Relaxed structures: Ag2AsS3

Biaxial strain was applied to Ag2AsS3 in the (100) plane. Positive strain is tensile. Indices refer to the conventional cell of the ordered crystal (Imm2). The atoms and the rest of the lattice relaxed, so that the only stress is the imposed one.

Ag2AsS3 (Imm2), relaxed in PBEsol (our DFT code):
{"group": "Imm2", "cell": {"a": 4.399, "b": 11.432, "c": 5.134}, "sites": [["Ag", "4d", 0, 0.3399, 0.9931], ["As", "2a", 0, 0, 0.0047], ["S", "2b", 0, 0.5, 0.33], ["S", "4d", 0, 0.1562, 0.2665]]}

Ag2AsS3 (Imm2), relaxed in LDA (VASP):
{"group": "Imm2", "cell": {"a": 4.378, "b": 11.376, "c": 5.02}, "sites": [["Ag", "4d", 0, 0.3384, 0.9929], ["As", "2a", 0, 0, 0.0023], ["S", "2b", 0, 0.5, 0.3264], ["S", "4d", 0, 0.1566, 0.2697]]}

Ag2AsS3 (Imm2), relaxed in r2SCAN (our DFT code):
{"group": "Imm2", "cell": {"a": 4.437, "b": 11.526, "c": 5.257}, "sites": [["Ag", "4d", 0, 0.3412, 0.0072], ["As", "2a", 0, 0, 0.9921], ["S", "2b", 0, 0.5, 0.6632], ["S", "4d", 0, 0.1541, 0.7383]]}

Ag2AsS3 (Imm2), relaxed in TM (VASP) (doubtful: it relaxed to a cell whose proportions differ from the given one's by over 8%):
{"group": "Imm2", "cell": {"a": 4.451, "b": 10.862, "c": 5.38}, "sites": [["Ag", "4d", 0, 0.3593, 0.9769], ["As", "2a", 0, 0, 0.0128], ["S", "2b", 0, 0.5, 0.3586], ["S", "4d", 0, 0.1624, 0.2643]]}

Ag2AsS3 (Imm2), relaxed in HSE06 (our DFT code) (doubtful: it relaxed to a cell whose proportions differ from the given one's by over 8%):
{"group": "Imm2", "cell": {"a": 4.296, "b": 11.509, "c": 5.6}, "sites": [["Ag", "4d", 0, 0.3445, 0.9993], ["As", "2a", 0, 0, 0.0196], ["S", "2b", 0, 0.5, 0.3355], ["S", "4d", 0, 0.1541, 0.2501]]}

Ag2AsS3 (Imm2), relaxed in optB88-vdW (SIESTA):
{"group": "Imm2", "cell": {"a": 4.542, "b": 11.638, "c": 5.192}, "sites": [["Ag", "4d", 0, 0.339, 0.0111], ["As", "2a", 0, 0, 0.9959], ["S", "2b", 0, 0.5, 0.6702], ["S", "4d", 0, 0.1566, 0.7289]]}

Ag2AsS3 (Imm2), -1.5% biaxial strain in the (100) plane, relaxed in PBEsol (our DFT code):
{"group": "Imm2", "cell": {"a": 4.439, "b": 11.262, "c": 5.056}, "sites": [["Ag", "4d", 0, 0.3405, 0.9876], ["As", "2a", 0, 0, 0.0033], ["S", "2b", 0, 0.5, 0.3334], ["S", "4d", 0, 0.157, 0.271]]}

Ag2AsS3 (Imm2), -1.5% biaxial strain in the (100) plane, relaxed in LDA (VASP):
{"group": "Imm2", "cell": {"a": 4.42, "b": 11.204, "c": 4.945}, "sites": [["Ag", "4d", 0, 0.3388, 0.9872], ["As", "2a", 0, 0, 0.0006], ["S", "2b", 0, 0.5, 0.3301], ["S", "4d", 0, 0.1573, 0.2745]]}

Ag2AsS3 (Imm2), -1.5% biaxial strain in the (100) plane, relaxed in r2SCAN (our DFT code):
{"group": "Imm2", "cell": {"a": 4.479, "b": 11.355, "c": 5.176}, "sites": [["Ag", "4d", 0, 0.3421, 0.9871], ["As", "2a", 0, 0, 0.0071], ["S", "2b", 0, 0.5, 0.34], ["S", "4d", 0, 0.1552, 0.2663]]}

Ag2AsS3 (Imm2), -1.5% biaxial strain in the (100) plane, relaxed in TM (VASP) (doubtful: it relaxed to a cell whose proportions differ from the given one's by over 8%):
{"group": "Imm2", "cell": {"a": 4.494, "b": 10.699, "c": 5.299}, "sites": [["Ag", "4d", 0, 0.3588, 0.9715], ["As", "2a", 0, 0, 0.0119], ["S", "2b", 0, 0.5, 0.3612], ["S", "4d", 0, 0.1636, 0.2689]]}

Ag2AsS3 (Imm2), -1.5% biaxial strain in the (100) plane, relaxed in HSE06 (our DFT code) (doubtful: it relaxed to a cell whose proportions differ from the given one's by over 8%):
{"group": "Imm2", "cell": {"a": 4.333, "b": 11.335, "c": 5.516}, "sites": [["Ag", "4d", 0, 0.3452, 0.9945], ["As", "2a", 0, 0, 0.0189], ["S", "2b", 0, 0.5, 0.3379], ["S", "4d", 0, 0.1554, 0.2541]]}

Ag2AsS3 (Imm2), -1.5% biaxial strain in the (100) plane, relaxed in optB88-vdW (SIESTA):
{"group": "Imm2", "cell": {"a": 4.593, "b": 11.469, "c": 5.11}, "sites": [["Ag", "4d", 0, 0.3394, 0.9826], ["As", "2a", 0, 0, 0.0026], ["S", "2b", 0, 0.5, 0.3337], ["S", "4d", 0, 0.1572, 0.2762]]}

Ag2AsS3 (Imm2), -3% biaxial strain in the (100) plane, relaxed in PBEsol (our DFT code):
{"group": "Imm2", "cell": {"a": 4.485, "b": 11.09, "c": 4.979}, "sites": [["Ag", "4d", 0, 0.341, 0.0188], ["As", "2a", 0, 0, 0.9981], ["S", "2b", 0, 0.5, 0.6627], ["S", "4d", 0, 0.1579, 0.7239]]}

Ag2AsS3 (Imm2), -3% biaxial strain in the (100) plane, relaxed in LDA (VASP):
{"group": "Imm2", "cell": {"a": 4.468, "b": 11.033, "c": 4.87}, "sites": [["Ag", "4d", 0, 0.3393, 0.0195], ["As", "2a", 0, 0, 0.0011], ["S", "2b", 0, 0.5, 0.6657], ["S", "4d", 0, 0.158, 0.7202]]}

Ag2AsS3 (Imm2), -3% biaxial strain in the (100) plane, relaxed in r2SCAN (our DFT code):
{"group": "Imm2", "cell": {"a": 4.524, "b": 11.182, "c": 5.098}, "sites": [["Ag", "4d", 0, 0.3427, 0.0191], ["As", "2a", 0, 0, 0.9936], ["S", "2b", 0, 0.5, 0.6568], ["S", "4d", 0, 0.1563, 0.7287]]}

Ag2AsS3 (Imm2), -3% biaxial strain in the (100) plane, relaxed in TM (VASP) (doubtful: it relaxed to a cell whose proportions differ from the given one's by over 8%):
{"group": "Imm2", "cell": {"a": 4.542, "b": 10.536, "c": 5.218}, "sites": [["Ag", "4d", 0, 0.3581, 0.9653], ["As", "2a", 0, 0, 0.0109], ["S", "2b", 0, 0.5, 0.3639], ["S", "4d", 0, 0.1647, 0.2742]]}

Ag2AsS3 (Imm2), -3% biaxial strain in the (100) plane, relaxed in HSE06 (our DFT code) (doubtful: it relaxed to a cell whose proportions differ from the given one's by over 8%):
{"group": "Imm2", "cell": {"a": 4.373, "b": 11.163, "c": 5.432}, "sites": [["Ag", "4d", 0, 0.3461, 0.9891], ["As", "2a", 0, 0, 0.0186], ["S", "2b", 0, 0.5, 0.3406], ["S", "4d", 0, 0.1567, 0.2583]]}

Ag2AsS3 (Imm2), -3% biaxial strain in the (100) plane, relaxed in optB88-vdW (SIESTA):
{"group": "Imm2", "cell": {"a": 4.652, "b": 11.295, "c": 5.032}, "sites": [["Ag", "4d", 0, 0.34, 0.9754], ["As", "2a", 0, 0, 0.0009], ["S", "2b", 0, 0.5, 0.3387], ["S", "4d", 0, 0.1581, 0.2818]]}

Ag2AsS3 (Imm2), -4.5% biaxial strain in the (100) plane, relaxed in PBEsol (our DFT code):
{"group": "Imm2", "cell": {"a": 4.54, "b": 10.919, "c": 4.902}, "sites": [["Ag", "4d", 0, 0.3417, 0.9738], ["As", "2a", 0, 0, 0.0004], ["S", "2b", 0, 0.5, 0.3423], ["S", "4d", 0, 0.1589, 0.2818]]}

Ag2AsS3 (Imm2), -4.5% biaxial strain in the (100) plane, relaxed in LDA (VASP):
{"group": "Imm2", "cell": {"a": 4.523, "b": 10.862, "c": 4.794}, "sites": [["Ag", "4d", 0, 0.3399, 0.9725], ["As", "2a", 0, 0, 0.9976], ["S", "2b", 0, 0.5, 0.3396], ["S", "4d", 0, 0.159, 0.2858]]}

Ag2AsS3 (Imm2), -4.5% biaxial strain in the (100) plane, relaxed in r2SCAN (our DFT code):
{"group": "Imm2", "cell": {"a": 4.577, "b": 11.009, "c": 5.019}, "sites": [["Ag", "4d", 0, 0.3433, 0.9736], ["As", "2a", 0, 0, 0.0058], ["S", "2b", 0, 0.5, 0.3472], ["S", "4d", 0, 0.1575, 0.2769]]}

Ag2AsS3 (Imm2), -4.5% biaxial strain in the (100) plane, relaxed in TM (VASP) (doubtful: it relaxed to a cell whose proportions differ from the given one's by over 8%):
{"group": "Imm2", "cell": {"a": 4.607, "b": 10.373, "c": 5.137}, "sites": [["Ag", "4d", 0, 0.3569, 0.9581], ["As", "2a", 0, 0, 0.0091], ["S", "2b", 0, 0.5, 0.3676], ["S", "4d", 0, 0.1656, 0.2806]]}

Ag2AsS3 (Imm2), -4.5% biaxial strain in the (100) plane, relaxed in HSE06 (our DFT code) (doubtful: it relaxed to a cell whose proportions differ from the given one's by over 8%):
{"group": "Imm2", "cell": {"a": 4.419, "b": 10.99, "c": 5.348}, "sites": [["Ag", "4d", 0, 0.3468, 0.9828], ["As", "2a", 0, 0, 0.0181], ["S", "2b", 0, 0.5, 0.3438], ["S", "4d", 0, 0.1581, 0.2632]]}

Ag2AsS3 (Imm2), -4.5% biaxial strain in the (100) plane, relaxed in optB88-vdW (SIESTA):
{"group": "Imm2", "cell": {"a": 4.808, "b": 11.12, "c": 4.954}, "sites": [["Ag", "4d", 0, 0.3458, 0.9694], ["As", "2a", 0, 0, 0.9828], ["S", "2b", 0, 0.5, 0.3631], ["S", "4d", 0, 0.1589, 0.2846]]}

Ag2AsS3 (Imm2), -4.5% biaxial strain in the (100) plane, other dimensions held, relaxed in PBEsol (our DFT code):
{"group": "Imm2", "cell": {"a": 4.399, "b": 10.919, "c": 4.902}, "sites": [["Ag", "4d", 0, 0.3416, 0.9794], ["As", "2a", 0, 0, 0.9998], ["S", "2b", 0, 0.5, 0.3395], ["S", "4d", 0, 0.1588, 0.2779]]}

Ag2AsS3 (Imm2), -4.5% biaxial strain in the (100) plane, other dimensions held, relaxed in LDA (VASP):
{"group": "Imm2", "cell": {"a": 4.378, "b": 10.862, "c": 4.794}, "sites": [["Ag", "4d", 0, 0.3396, 0.0212], ["As", "2a", 0, 0, 0.0035], ["S", "2b", 0, 0.5, 0.6634], ["S", "4d", 0, 0.1587, 0.7184]]}

Ag2AsS3 (Imm2), -4.5% biaxial strain in the (100) plane, other dimensions held, relaxed in r2SCAN (our DFT code):
{"group": "Imm2", "cell": {"a": 4.437, "b": 11.009, "c": 5.019}, "sites": [["Ag", "4d", 0, 0.3431, 0.9795], ["As", "2a", 0, 0, 0.0041], ["S", "2b", 0, 0.5, 0.3446], ["S", "4d", 0, 0.1574, 0.2731]]}

Ag2AsS3 (Imm2), -4.5% biaxial strain in the (100) plane, other dimensions held, relaxed in TM (VASP) (doubtful: it relaxed to a cell whose proportions differ from the given one's by over 8%):
{"group": "Imm2", "cell": {"a": 4.451, "b": 10.373, "c": 5.137}, "sites": [["Ag", "4d", 0, 0.3582, 0.9641], ["As", "2a", 0, 0, 0.0089], ["S", "2b", 0, 0.5, 0.3646], ["S", "4d", 0, 0.1662, 0.2761]]}

Ag2AsS3 (Imm2), -4.5% biaxial strain in the (100) plane, other dimensions held, relaxed in HSE06 (our DFT code) (doubtful: it relaxed to a cell whose proportions differ from the given one's by over 8%):
{"group": "Imm2", "cell": {"a": 4.296, "b": 10.99, "c": 5.348}, "sites": [["Ag", "4d", 0, 0.3473, 0.0121], ["As", "2a", 0, 0, 0.9825], ["S", "2b", 0, 0.5, 0.659], ["S", "4d", 0, 0.1583, 0.7402]]}

Ag2AsS3 (Imm2), -4.5% biaxial strain in the (100) plane, other dimensions held, relaxed in optB88-vdW (SIESTA):
{"group": "Imm2", "cell": {"a": 4.542, "b": 11.12, "c": 4.954}, "sites": [["Ag", "4d", 0, 0.3405, 0.9743], ["As", "2a", 0, 0, 0.9988], ["S", "2b", 0, 0.5, 0.3404], ["S", "4d", 0, 0.159, 0.283]]}
